Relaxed structures: YCuO2

In YCuO2, one Cu atom in 13 was replaced by Ga or In. All runs used one cell of 52 atoms, in which the atoms and the lattice relaxed.

Ga substituting for Cu in YCuO2 (R-3m), 1 in 13, relaxed in HSE06 (our DFT code):
52
Lattice="1.7735 -7.1314 -5.6855 -7.0678 2.046 -5.6877 5.2942 5.0899 -5.6886" pbc="T T T"
Cu -1.738 -1.016 -14.232
Cu 1.7 -0.848 -14.226
Ga 0.739 1.616 -14.217
O -0.108 2.106 -12.533
O 1.772 -1.071 -12.373
O -1.752 -1.003 -12.415
Y -3.51 -2.015 -11.416
Y 3.527 -2.047 -11.384
Y -1.775 1.043 -11.397
Y 1.787 1.004 -11.425
Y -0.018 4.088 -11.384
Y 0.007 -2.037 -11.349
O -1.769 -3.052 -10.383
O 5.306 -3.061 -10.359
O -3.531 0.01 -10.37
O 0.002 0.043 -10.38
O 3.509 -0.002 -10.357
O 1.735 3.036 -10.383
O -1.781 3.065 -10.362
O -0.011 6.116 -10.396
O 1.773 -3.074 -10.337
O -5.309 -3.031 -10.233
Cu -3.516 -0.009 -8.551
Cu 0 0.032 -8.555
Cu 1.747 3.035 -8.559
Cu -1.935 -3.089 -8.527
Cu 1.768 -3.08 -8.52
Cu 3.475 0 -8.541
Cu -1.774 3.064 -8.542
O 0.013 -6.091 -6.703
O 1.762 -3.075 -6.699
O -1.709 -3.043 -6.675
O -3.532 -0.006 -6.735
O -0.01 -0.001 -6.732
O 3.512 -0.001 -6.725
O -5.325 3.08 -6.727
O -1.769 3.066 -6.724
O 1.758 3.053 -6.735
O 5.274 3.063 -6.721
Y -1.771 -1.018 -5.689
Y 1.757 -1.017 -5.701
Y -3.542 2.046 -5.708
Y -0.013 2.037 -5.705
Y 3.517 2.034 -5.701
Y 0 -4.064 -5.645
O 0.006 -2.013 -4.654
O -1.782 1.03 -4.665
O 1.754 1.018 -4.676
Cu 1.744 1.027 -2.858
Cu -0.021 -1.993 -2.844
Cu -1.765 1.036 -2.843
Y -0.007 -0.012 -0.038

Ga substituting for Cu in YCuO2 (R-3m), 1 in 13, relaxed in PBEsol (our DFT code):
52
Lattice="1.7628 -7.1021 -5.6148 -7.0483 2.0423 -5.6302 5.2687 5.0726 -5.6204" pbc="T T T"
Cu -1.728 -1.014 -14.067
Cu 1.636 -0.72 -14.054
Ga 0.732 1.611 -14.062
O -0.118 2.108 -12.385
O -1.744 -0.996 -12.268
O 1.752 -1.075 -12.238
Y -3.507 -2.004 -11.291
Y 3.506 -2.035 -11.252
Y -1.775 1.044 -11.266
Y 1.768 1.005 -11.312
Y -0.001 -2.024 -11.2
Y -0.026 4.075 -11.24
O -1.776 -3.039 -10.254
O -3.529 0.015 -10.255
O -0.003 0.054 -10.261
O 1.723 3.021 -10.265
O -0.02 6.1 -10.267
O 1.764 -3.06 -10.215
O 5.275 -3.045 -10.234
O 3.48 0.002 -10.241
O -1.789 3.058 -10.242
O -5.301 -3.008 -10.135
Cu -3.497 -0.015 -8.455
Cu 0.015 0.064 -8.457
Cu 1.752 2.986 -8.461
Cu -2.058 -3.101 -8.427
Cu 1.785 -3.069 -8.418
Cu 3.411 0.009 -8.443
Cu -1.787 3.041 -8.442
O -3.525 -0.008 -6.657
O -0.012 0 -6.655
O 1.751 3.04 -6.659
O -5.305 3.067 -6.655
O 0.011 -6.066 -6.624
O 1.751 -3.062 -6.619
O -1.697 -3.028 -6.612
O 3.497 0 -6.647
O 5.257 3.049 -6.635
O -1.768 3.061 -6.644
Y -0.004 -4.048 -5.576
Y -1.768 -1.014 -5.625
Y 1.748 -1.012 -5.635
Y -3.534 2.039 -5.646
Y -0.016 2.03 -5.645
Y 3.501 2.027 -5.634
O -0.001 -2.001 -4.599
O -1.777 1.027 -4.615
O 1.742 1.016 -4.623
Cu -0.04 -1.949 -2.807
Cu -1.731 1.018 -2.814
Cu 1.725 1.024 -2.825
Y -0.003 -0.01 -0.035

Ga substituting for Cu in YCuO2 (R-3m), 1 in 13, relaxed in r2SCAN (our DFT code):
52
Lattice="1.7726 -7.1412 -5.6513 -7.0825 2.0512 -5.6623 5.2995 5.1009 -5.6568" pbc="T T T"
Cu -1.742 -1.024 -14.154
Cu 1.646 -0.763 -14.147
Ga 0.752 1.613 -14.148
O -0.11 2.114 -12.484
O 1.765 -1.079 -12.316
O -1.755 -1.007 -12.348
Y -3.522 -2.016 -11.351
Y 1.783 1.01 -11.378
Y 0.002 -2.037 -11.274
Y 3.527 -2.047 -11.327
Y -1.78 1.049 -11.348
Y -0.022 4.096 -11.326
O -1.777 -3.056 -10.316
O 1.776 -3.078 -10.275
O 5.303 -3.063 -10.296
O -3.539 0.018 -10.317
O 3.502 -0.001 -10.302
O -0.002 0.055 -10.325
O 1.732 3.039 -10.329
O -1.787 3.071 -10.308
O -0.014 6.125 -10.335
O -5.323 -3.03 -10.173
Cu -2.036 -3.097 -8.477
Cu 1.785 -3.088 -8.469
Cu -3.513 -0.007 -8.51
Cu 3.451 0.006 -8.497
Cu 0.006 0.052 -8.511
Cu 1.754 3.018 -8.516
Cu -1.785 3.063 -8.499
O 0.015 -6.097 -6.665
O 1.762 -3.082 -6.66
O -3.538 -0.005 -6.704
O -0.011 0.001 -6.701
O 3.513 0.003 -6.693
O -5.335 3.085 -6.693
O -1.774 3.075 -6.691
O 1.761 3.055 -6.705
O 5.281 3.071 -6.681
O -1.704 -3.046 -6.647
Y -1.776 -1.019 -5.659
Y 1.758 -1.018 -5.671
Y -3.549 2.05 -5.68
Y -0.014 2.041 -5.679
Y 3.521 2.038 -5.666
Y -0.001 -4.07 -5.602
O 0.003 -2.01 -4.623
O -1.785 1.033 -4.638
O 1.753 1.021 -4.646
Cu -0.032 -1.973 -2.825
Cu -1.749 1.033 -2.827
Cu 1.738 1.031 -2.839
Y -0.005 -0.01 -0.028

Ga substituting for Cu in YCuO2 (R-3m), 1 in 13, relaxed in SG4 (VASP):
52
Lattice="1.7615 -7.0935 -5.6337 -7.0421 2.0419 -5.6513 5.2617 5.0666 -5.6405" pbc="T T T"
Cu -1.723 -1.014 -14.114
Cu 1.637 -0.703 -14.105
Ga 0.716 1.616 -14.113
O -0.128 2.111 -12.439
O 1.753 -1.077 -12.28
O -1.744 -0.996 -12.306
Y 1.766 1.004 -11.363
Y -3.503 -2.001 -11.322
Y 3.503 -2.032 -11.29
Y -1.776 1.044 -11.308
Y -0.028 4.073 -11.285
Y 0 -2.02 -11.241
O 1.763 -3.056 -10.253
O -1.77 -3.036 -10.293
O 5.268 -3.043 -10.269
O -3.526 0.02 -10.295
O 3.472 0.004 -10.282
O -0.003 0.059 -10.304
O 1.716 3.015 -10.308
O -1.787 3.055 -10.284
O -0.018 6.091 -10.309
O -5.304 -2.997 -10.163
Cu -2.066 -3.109 -8.457
Cu -3.49 -0.018 -8.486
Cu 3.393 0.013 -8.474
Cu 0.017 0.074 -8.49
Cu -1.781 3.036 -8.474
Cu 1.748 2.972 -8.494
Cu 1.787 -3.073 -8.446
O -3.52 -0.008 -6.679
O -0.013 0 -6.678
O 3.491 0.001 -6.668
O 1.75 3.036 -6.681
O 5.25 3.049 -6.654
O -5.304 3.066 -6.673
O -1.765 3.059 -6.667
O 0.016 -6.059 -6.641
O 1.752 -3.061 -6.637
O -1.693 -3.022 -6.633
Y 1.745 -1.011 -5.657
Y -3.53 2.039 -5.668
Y -0.016 2.028 -5.666
Y 3.496 2.025 -5.653
Y -0.005 -4.042 -5.596
Y -1.767 -1.012 -5.643
O -0.001 -1.997 -4.617
O -1.775 1.028 -4.634
O 1.738 1.015 -4.641
Cu -0.044 -1.934 -2.816
Cu -1.719 1.02 -2.822
Cu 1.712 1.026 -2.832
Y -0.002 -0.011 -0.025

Ga substituting for Cu in YCuO2 (R-3m), 1 in 13, relaxed in r2SCAN+rVV10 (our DFT code):
52
Lattice="1.7662 -7.1156 -5.6403 -7.059 2.0453 -5.6536 5.2803 5.0835 -5.6472" pbc="T T T"
Cu -1.735 -1.019 -14.128
Cu 1.639 -0.77 -14.123
Ga 0.751 1.607 -14.125
O -0.114 2.111 -12.469
O 1.755 -1.078 -12.296
O -1.748 -1.004 -12.326
Y 1.774 1.008 -11.366
Y -3.512 -2.007 -11.332
Y 3.514 -2.039 -11.308
Y -1.776 1.047 -11.332
Y -0.024 4.083 -11.308
Y 0.001 -2.028 -11.246
O 1.771 -3.067 -10.254
O -1.774 -3.046 -10.296
O 5.283 -3.05 -10.275
O -3.529 0.021 -10.3
O 3.484 0.001 -10.284
O -0.002 0.061 -10.307
O 1.723 3.027 -10.313
O -1.782 3.061 -10.29
O -0.014 6.105 -10.317
O -5.306 -3.016 -10.152
Cu -2.02 -3.082 -8.462
Cu 1.776 -3.081 -8.452
Cu -3.501 -0.007 -8.497
Cu 3.433 0.009 -8.483
Cu 0.004 0.056 -8.498
Cu 1.744 3.006 -8.503
Cu -1.777 3.056 -8.484
O 0.015 -6.073 -6.652
O -3.525 -0.006 -6.694
O -0.014 0.001 -6.691
O 3.5 0.005 -6.683
O 1.756 3.044 -6.695
O -5.319 3.075 -6.683
O -1.768 3.069 -6.681
O 5.261 3.061 -6.668
O 1.752 -3.073 -6.647
O -1.695 -3.033 -6.636
Y 1.751 -1.014 -5.663
Y -3.538 2.043 -5.675
Y -0.015 2.035 -5.671
Y 3.508 2.031 -5.654
Y -0.002 -4.055 -5.584
Y -1.771 -1.014 -5.646
O 0.003 -1.999 -4.612
O -1.78 1.033 -4.629
O 1.744 1.018 -4.638
Cu -0.031 -1.963 -2.817
Cu -1.742 1.035 -2.822
Cu 1.728 1.028 -2.835
Y -0.005 -0.009 -0.025

In substituting for Cu in YCuO2 (R-3m), 1 in 13, relaxed in HSE06 (our DFT code):
52
Lattice="1.7637 -7.1416 -5.7495 -7.0436 2.0354 -5.7399 5.2861 5.0939 -5.7421" pbc="T T T"
Cu -1.745 -1.028 -14.371
Cu 1.764 -1.022 -14.329
O -1.737 -1.008 -12.547
O 1.768 -1.016 -12.501
O 0.002 1.947 -12.352
Y -3.514 -2.061 -11.622
Y -0.002 -2.059 -11.502
Y 3.525 -2.057 -11.471
Y -1.758 0.988 -11.392
Y 1.754 0.99 -11.39
Y -0.002 4.071 -11.377
O -1.799 -3.05 -10.469
O 1.756 -3.081 -10.471
O 5.296 -3.068 -10.454
O -3.541 -0.058 -10.453
O 0.001 -0.086 -10.391
O 3.585 -0.012 -10.433
O -1.785 3.057 -10.397
O 1.785 3.06 -10.398
O -0.021 6.122 -10.409
Cu 1.757 -3.05 -8.656
Cu -1.852 -3.036 -8.641
In -5.295 -2.219 -8.627
Cu -3.545 -0.051 -8.593
Cu -0.009 -0.059 -8.578
Cu 3.607 -0.001 -8.603
Cu -1.791 3.047 -8.578
Cu 1.788 3.063 -8.579
O -0.04 -6.159 -6.828
O -1.835 -3.068 -6.812
O 1.754 -3.036 -6.842
O 0 -0.013 -6.764
O 3.559 -0.019 -6.774
O -5.252 3.013 -6.821
O -1.773 3.039 -6.758
O 5.273 3.035 -6.767
O 1.763 3.05 -6.759
O -3.524 0.006 -6.733
Y -0.024 -4.093 -5.884
Y -1.766 -1.032 -5.74
Y 1.766 -1.038 -5.744
Y -3.527 2.024 -5.712
Y 0 2.021 -5.744
Y 3.526 2.026 -5.742
O 1.753 -5.136 -4.873
O -0.01 -2.078 -4.747
O -1.752 1.004 -4.707
O 1.763 0.994 -4.718
Cu -0.009 -2.096 -2.886
Cu -1.78 0.976 -2.893
Cu 1.785 0.978 -2.899
Y -0.009 -0.017 -0.054

In substituting for Cu in YCuO2 (R-3m), 1 in 13, relaxed in PBEsol (our DFT code):
52
Lattice="1.757 -7.1128 -5.6937 -7.0124 2.0247 -5.6797 5.2651 5.0709 -5.6836" pbc="T T T"
Cu -1.736 -1.037 -14.233
Cu 1.771 -1.027 -14.174
O -1.724 -0.982 -12.43
O 1.773 -1.001 -12.366
O 0.004 1.958 -12.18
Y -3.502 -2.055 -11.54
Y -0.004 -2.051 -11.409
Y 3.512 -2.046 -11.329
Y -1.747 0.983 -11.248
Y 1.749 0.989 -11.246
Y 0 4.046 -11.215
O 1.738 -3.071 -10.373
O 5.293 -3.061 -10.357
O -1.797 -3.024 -10.373
O -3.529 -0.081 -10.336
O 0.003 -0.105 -10.28
O 3.592 -0.004 -10.322
O -1.797 3.047 -10.277
O 1.801 3.053 -10.278
O -0.033 6.109 -10.288
Cu -1.871 -2.999 -8.563
Cu 1.748 -3.026 -8.579
In -5.263 -2.205 -8.543
Cu -3.546 -0.097 -8.496
Cu -0.01 -0.076 -8.487
Cu 3.618 0.012 -8.51
Cu -1.802 3.038 -8.48
Cu 1.797 3.067 -8.48
O -0.055 -6.151 -6.769
O -1.848 -3.058 -6.753
O 1.746 -2.999 -6.786
O -5.211 2.986 -6.758
O -3.526 0.002 -6.659
O 0.009 -0.015 -6.692
O 3.551 -0.03 -6.7
O -1.774 3.015 -6.681
O 1.754 3.048 -6.682
O 5.273 3.004 -6.711
Y -0.021 -4.079 -5.863
Y -1.757 -1.033 -5.702
Y 1.762 -1.035 -5.67
Y 0.001 2.012 -5.687
Y 3.515 2.018 -5.703
Y -3.514 2.013 -5.627
O 1.745 -5.107 -4.876
O -0.011 -2.087 -4.704
O -1.738 0.987 -4.664
O 1.761 0.996 -4.676
Cu 0.006 -2.139 -2.866
Cu -1.786 0.952 -2.869
Cu 1.798 0.978 -2.877
Y -0.006 -0.014 -0.082

In substituting for Cu in YCuO2 (R-3m), 1 in 13, relaxed in r2SCAN (our DFT code):
52
Lattice="1.7668 -7.1521 -5.7273 -7.0534 2.0371 -5.7153 5.2945 5.0998 -5.7181" pbc="T T T"
Cu -1.748 -1.037 -14.315
Cu 1.776 -1.03 -14.265
O -1.736 -1 -12.504
O 1.778 -1.013 -12.449
O 0.003 1.96 -12.286
Y -3.521 -2.065 -11.592
Y -0.003 -2.063 -11.466
Y 3.531 -2.058 -11.41
Y -1.758 0.989 -11.334
Y 1.757 0.994 -11.331
Y -0.001 4.073 -11.307
O 1.753 -3.087 -10.428
O 5.312 -3.076 -10.411
O -1.804 -3.047 -10.428
O -3.545 -0.068 -10.403
O 3.6 -0.008 -10.385
O -0.026 6.136 -10.354
O 0.002 -0.096 -10.343
O -1.798 3.062 -10.344
O 1.799 3.067 -10.345
Cu -1.866 -3.027 -8.61
Cu 1.758 -3.048 -8.626
In -5.299 -2.205 -8.594
Cu -3.561 -0.092 -8.554
Cu 3.625 0.007 -8.565
Cu -0.009 -0.07 -8.542
Cu -1.803 3.054 -8.538
Cu 1.799 3.078 -8.538
O -0.047 -6.178 -6.807
O -1.847 -3.073 -6.792
O 1.756 -3.028 -6.823
O -5.252 3.009 -6.799
O -3.536 0.005 -6.705
O 0.005 -0.015 -6.739
O 3.567 -0.024 -6.747
O -1.78 3.037 -6.73
O 5.289 3.033 -6.746
O 1.765 3.061 -6.73
Y -0.023 -4.1 -5.879
Y -1.767 -1.036 -5.725
Y 1.771 -1.04 -5.713
Y -3.532 2.025 -5.675
Y 0.001 2.023 -5.722
Y 3.533 2.03 -5.727
O 1.756 -5.138 -4.873
O -0.011 -2.089 -4.727
O -1.751 1 -4.685
O 1.768 0.999 -4.697
Cu 0.002 -2.141 -2.878
Cu -1.791 0.967 -2.882
Cu 1.798 0.982 -2.89
Y -0.008 -0.015 -0.063

In substituting for Cu in YCuO2 (R-3m), 1 in 13, relaxed in SG4 (VASP):
52
Lattice="1.755 -7.1057 -5.7163 -7.0034 2.0214 -5.7004 5.2578 5.0634 -5.7034" pbc="T T T"
Cu -1.738 -1.042 -14.284
Cu 1.773 -1.036 -14.228
O -1.722 -0.987 -12.471
O 1.77 -1.004 -12.41
O 0.004 1.949 -12.235
Y -3.497 -2.055 -11.575
Y -0.004 -2.052 -11.45
Y 3.507 -2.047 -11.375
Y -1.745 0.98 -11.294
Y 1.747 0.985 -11.292
Y 0 4.039 -11.268
O 1.737 -3.071 -10.413
O 5.283 -3.061 -10.397
O -1.792 -3.025 -10.413
O -3.524 -0.081 -10.379
O 3.585 -0.008 -10.364
O 0.003 -0.105 -10.323
O -1.791 3.039 -10.32
O 1.795 3.046 -10.321
O -0.031 6.095 -10.33
Cu -1.865 -2.993 -8.594
Cu 1.748 -3.028 -8.61
In -5.264 -2.204 -8.575
Cu -3.54 -0.092 -8.529
Cu -0.012 -0.078 -8.52
Cu 3.616 0.012 -8.542
Cu -1.8 3.031 -8.512
Cu 1.795 3.065 -8.513
O -0.051 -6.142 -6.791
O -1.842 -3.054 -6.774
O 1.744 -3.001 -6.806
O -5.207 2.983 -6.777
O -3.519 0.003 -6.682
O 0.008 -0.016 -6.716
O 3.546 -0.03 -6.723
O -1.771 3.011 -6.703
O 1.752 3.042 -6.705
O 5.262 3.002 -6.73
Y -0.02 -4.075 -5.878
Y -1.755 -1.032 -5.722
Y 1.76 -1.036 -5.693
Y 0.001 2.008 -5.708
Y 3.509 2.014 -5.72
Y -3.509 2.01 -5.648
O 1.743 -5.105 -4.886
O -0.011 -2.083 -4.725
O -1.736 0.986 -4.682
O 1.757 0.992 -4.694
Cu 0.001 -2.128 -2.876
Cu -1.782 0.948 -2.878
Cu 1.794 0.975 -2.885
Y -0.006 -0.015 -0.078

In substituting for Cu in YCuO2 (R-3m), 1 in 13, relaxed in r2SCAN+rVV10 (our DFT code):
52
Lattice="1.761 -7.1278 -5.7182 -7.0267 2.0287 -5.7033 5.2757 5.0805 -5.7072" pbc="T T T"
Cu -1.738 -1.033 -14.289
Cu 1.771 -1.029 -14.238
O -1.728 -0.993 -12.482
O 1.775 -1.009 -12.426
O 0.005 1.946 -12.267
Y -3.507 -2.06 -11.576
Y -0.002 -2.057 -11.452
Y 3.52 -2.053 -11.385
Y -1.75 0.983 -11.306
Y 1.753 0.987 -11.304
Y 0 4.055 -11.291
O 1.745 -3.078 -10.41
O 5.296 -3.069 -10.392
O -1.797 -3.034 -10.409
O -3.532 -0.075 -10.381
O 3.593 -0.009 -10.364
O 0.004 -0.101 -10.322
O -1.789 3.05 -10.324
O 1.793 3.055 -10.325
O -0.027 6.11 -10.332
Cu -1.863 -3.014 -8.595
Cu 1.751 -3.038 -8.612
In -5.279 -2.201 -8.579
Cu -3.544 -0.09 -8.536
Cu -0.009 -0.073 -8.525
Cu 3.617 0.005 -8.548
Cu -1.797 3.039 -8.521
Cu 1.795 3.066 -8.522
O -0.046 -6.159 -6.796
O -1.844 -3.063 -6.781
O 1.75 -3.015 -6.813
O -5.23 2.995 -6.784
O -3.522 0.008 -6.693
O 0.007 -0.016 -6.726
O 3.555 -0.027 -6.734
O -1.775 3.023 -6.717
O 5.27 3.021 -6.737
O 1.759 3.051 -6.718
Y -0.022 -4.086 -5.875
Y -1.76 -1.034 -5.716
Y 1.765 -1.038 -5.699
Y -3.519 2.018 -5.655
Y 0.001 2.015 -5.713
Y 3.52 2.021 -5.718
O 1.75 -5.12 -4.862
O -0.012 -2.086 -4.719
O -1.741 0.994 -4.675
O 1.762 0.995 -4.687
Cu -0.003 -2.131 -2.875
Cu -1.78 0.959 -2.876
Cu 1.792 0.975 -2.884
Y -0.007 -0.015 -0.064
